Relaxed structures: Ta3AlC2

The amount of Hf in Ta3AlC2 was varied, by putting it in place of one Ta atom (3-fold site) in cells of 48 and 12 atoms. In each cell the atoms and the lattice relaxed.

Ta3AlC2 (P63/mmc), relaxed in HSE03:
{"group": "P6_3/mmc", "cell": {"a": 3.083, "c": 19.177}, "sites": [["Al", "2b", 0, 0, 0.25], ["C", "4f", "1/3", "2/3", 0.5681], ["Ta", "2a", 0, 0, 0], ["Ta", "4f", "1/3", "2/3", 0.1338]]}

Hf substituting for Ta (3-fold site) in Ta3AlC2 (P63/mmc), 4.17% Hf, relaxed in r2SCAN:
{"group": "P3m1", "cell": {"a": 6.191, "c": 19.192}, "sites": [["Al", "1b", "1/3", "2/3", 0.2494], ["Al", "1b", "1/3", "2/3", 0.7501], ["Al", "3d", 0.3335, 0.1667, 0.75], ["Al", "3d", 0.34, 0.17, 0.2511], ["C", "1a", 0, 0, 0.5685], ["C", "1a", 0, 0, 0.9313], ["C", "1c", "2/3", "1/3", 0.0682], ["C", "1c", "2/3", "1/3", 0.4321], ["C", "3d", 0.0001, 0.5001, 0.5685], ["C", "3d", 0.1664, 0.3329, 0.4322], ["C", "3d", 0.1681, 0.3362, 0.0672], ["C", "3d", 0.5003, 0.0006, 0.931], ["Hf", "1a", 0, 0, 0.1355], ["Ta", "1a", 0, 0, 0.3654], ["Ta", "1b", "1/3", "2/3", 0.5005], ["Ta", "1b", "1/3", "2/3", 0.9991], ["Ta", "1c", "2/3", "1/3", 0.6343], ["Ta", "1c", "2/3", "1/3", 0.8659], ["Ta", "3d", 0.0005, 0.5003, 0.3668], ["Ta", "3d", 0.0007, 0.5003, 0.1333], ["Ta", "3d", 0.1666, 0.3332, 0.6344], ["Ta", "3d", 0.1667, 0.3334, 0.8655], ["Ta", "3d", 0.3332, 0.1666, 0.5001], ["Ta", "3d", 0.3335, 0.1667, 0.9999]]}

Hf substituting for Ta (3-fold site) in Ta3AlC2 (P63/mmc), 4.17% Hf, relaxed in PBEsol:
{"group": "P3m1", "cell": {"a": 6.166, "c": 19.113}, "sites": [["Al", "1b", "1/3", "2/3", 0.2494], ["Al", "1b", "1/3", "2/3", 0.7501], ["Al", "3d", 0.3334, 0.1667, 0.75], ["Al", "3d", 0.3395, 0.1697, 0.251], ["C", "1a", 0, 0, 0.5686], ["C", "1a", 0, 0, 0.9311], ["C", "1c", "2/3", "1/3", 0.0683], ["C", "1c", "2/3", "1/3", 0.432], ["C", "3d", 0.0001, 0.5001, 0.5686], ["C", "3d", 0.1664, 0.3329, 0.432], ["C", "3d", 0.1681, 0.3361, 0.0674], ["C", "3d", 0.5002, 0.0005, 0.9308], ["Hf", "1a", 0, 0, 0.1351], ["Ta", "1a", 0, 0, 0.3658], ["Ta", "1b", "1/3", "2/3", 0.5004], ["Ta", "1b", "1/3", "2/3", 0.9991], ["Ta", "1c", "2/3", "1/3", 0.634], ["Ta", "1c", "2/3", "1/3", 0.8662], ["Ta", "3d", 0.0004, 0.5002, 0.367], ["Ta", "3d", 0.0006, 0.5003, 0.1329], ["Ta", "3d", 0.1666, 0.3332, 0.6341], ["Ta", "3d", 0.1667, 0.3334, 0.8659], ["Ta", "3d", 0.3332, 0.1666, 0.5002], ["Ta", "3d", 0.3334, 0.1667, 0.9998]]}

Hf substituting for Ta (3-fold site) in Ta3AlC2 (P63/mmc), 4.17% Hf, relaxed in HSE06:
{"group": "P3m1", "cell": {"a": 6.179, "c": 19.153}, "sites": [["Al", "1b", "1/3", "2/3", 0.2493], ["Al", "1b", "1/3", "2/3", 0.7501], ["Al", "3d", 0.3334, 0.1667, 0.75], ["Al", "3d", 0.3397, 0.1698, 0.2512], ["C", "1a", 0, 0, 0.5683], ["C", "1a", 0, 0, 0.9316], ["C", "1c", "2/3", "1/3", 0.068], ["C", "1c", "2/3", "1/3", 0.4323], ["C", "3d", 0.0001, 0.5001, 0.5684], ["C", "3d", 0.1665, 0.333, 0.4323], ["C", "3d", 0.1682, 0.3363, 0.067], ["C", "3d", 0.5004, 0.0007, 0.9311], ["Hf", "1a", 0, 0, 0.1354], ["Ta", "1a", 0, 0, 0.3657], ["Ta", "1b", "1/3", "2/3", 0.5005], ["Ta", "1b", "1/3", "2/3", 0.999], ["Ta", "1c", "2/3", "1/3", 0.6341], ["Ta", "1c", "2/3", "1/3", 0.866], ["Ta", "3d", 0.0006, 0.5003, 0.367], ["Ta", "3d", 0.0008, 0.5004, 0.1331], ["Ta", "3d", 0.1666, 0.3332, 0.6341], ["Ta", "3d", 0.1667, 0.3334, 0.8656], ["Ta", "3d", 0.3332, 0.1666, 0.5001], ["Ta", "3d", 0.3335, 0.1667, 0.9999]]}

Hf substituting for Ta (3-fold site) in Ta3AlC2 (P63/mmc), 4.17% Hf, relaxed in HSE03:
{"group": "P3m1", "cell": {"a": 6.183, "c": 19.164}, "sites": [["Al", "1b", "1/3", "2/3", 0.2494], ["Al", "1b", "1/3", "2/3", 0.7501], ["Al", "3d", 0.3334, 0.1667, 0.75], ["Al", "3d", 0.3399, 0.1699, 0.2512], ["C", "1a", 0, 0, 0.5684], ["C", "1a", 0, 0, 0.9315], ["C", "1c", "2/3", "1/3", 0.068], ["C", "1c", "2/3", "1/3", 0.4323], ["C", "3d", 0.0001, 0.5001, 0.5684], ["C", "3d", 0.1665, 0.3329, 0.4323], ["C", "3d", 0.1682, 0.3363, 0.067], ["C", "3d", 0.5003, 0.0007, 0.9311], ["Hf", "1a", 0, 0, 0.1353], ["Ta", "1a", 0, 0, 0.3657], ["Ta", "1b", "1/3", "2/3", 0.5005], ["Ta", "1b", "1/3", "2/3", 0.999], ["Ta", "1c", "2/3", "1/3", 0.634], ["Ta", "1c", "2/3", "1/3", 0.8661], ["Ta", "3d", 0.0005, 0.5003, 0.3671], ["Ta", "3d", 0.0007, 0.5004, 0.133], ["Ta", "3d", 0.1666, 0.3332, 0.6341], ["Ta", "3d", 0.1667, 0.3334, 0.8657], ["Ta", "3d", 0.3332, 0.1666, 0.5001], ["Ta", "3d", 0.3334, 0.1667, 0.9999]]}

Hf substituting for Ta (3-fold site) in Ta3AlC2 (P63/mmc), 16.7% Hf, relaxed in r2SCAN:
12
Lattice="3.1279 0 0 -1.564 2.7088 0 0 0 19.1564" pbc="T T T"
C 1.564 0.903 1.239
Hf 0 1.806 2.525
Al 0 0 4.856
Ta 0 1.806 7.072
C 1.564 0.903 8.31
Ta 0 0 9.604
C 0 1.806 10.916
Ta 1.564 0.903 12.164
Al 0 0 14.367
Ta 1.564 0.903 16.591
C 0 1.806 17.777
Ta 0 0 19.096

Hf substituting for Ta (3-fold site) in Ta3AlC2 (P63/mmc), 16.7% Hf, relaxed in PBEsol:
12
Lattice="3.1168 0 0 -1.5584 2.6992 0 0 0 19.0496" pbc="T T T"
C 1.558 0.9 1.234
Hf 0 1.799 2.504
Al 0 0 4.827
Ta 0 1.799 7.044
C 1.558 0.9 8.26
Ta 0 0 9.553
C 0 1.799 10.86
Ta 1.558 0.9 12.086
Al 0 0 14.286
Ta 1.558 0.9 16.503
C 0 1.799 17.677
Ta 0 0 18.988

Hf substituting for Ta (3-fold site) in Ta3AlC2 (P63/mmc), 16.7% Hf, relaxed in HSE06:
12
Lattice="3.1217 0 0 -1.5609 2.7035 0 0 0 19.1409" pbc="T T T"
C 1.561 0.901 1.233
Hf 0 1.802 2.516
Al 0 0 4.856
Ta 0 1.802 7.069
C 1.561 0.901 8.308
Ta 0 0 9.595
C 0 1.802 10.903
Ta 1.561 0.901 12.152
Al 0 0 14.356
Ta 1.561 0.901 16.586
C 0 1.802 17.765
Ta 0 0 19.077

Hf substituting for Ta (3-fold site) in Ta3AlC2 (P63/mmc), 16.7% Hf, relaxed in HSE03:
12
Lattice="3.1237 0 0 -1.5619 2.7052 0 0 0 19.1498" pbc="T T T"
C 1.562 0.902 1.233
Hf 0 1.803 2.516
Al 0 0 4.859
Ta 0 1.803 7.075
C 1.562 0.902 8.312
Ta 0 0 9.601
C 0 1.803 10.91
Ta 1.562 0.902 12.156
Al 0 0 14.363
Ta 1.562 0.902 16.592
C 0 1.803 17.772
Ta 0 0 19.086
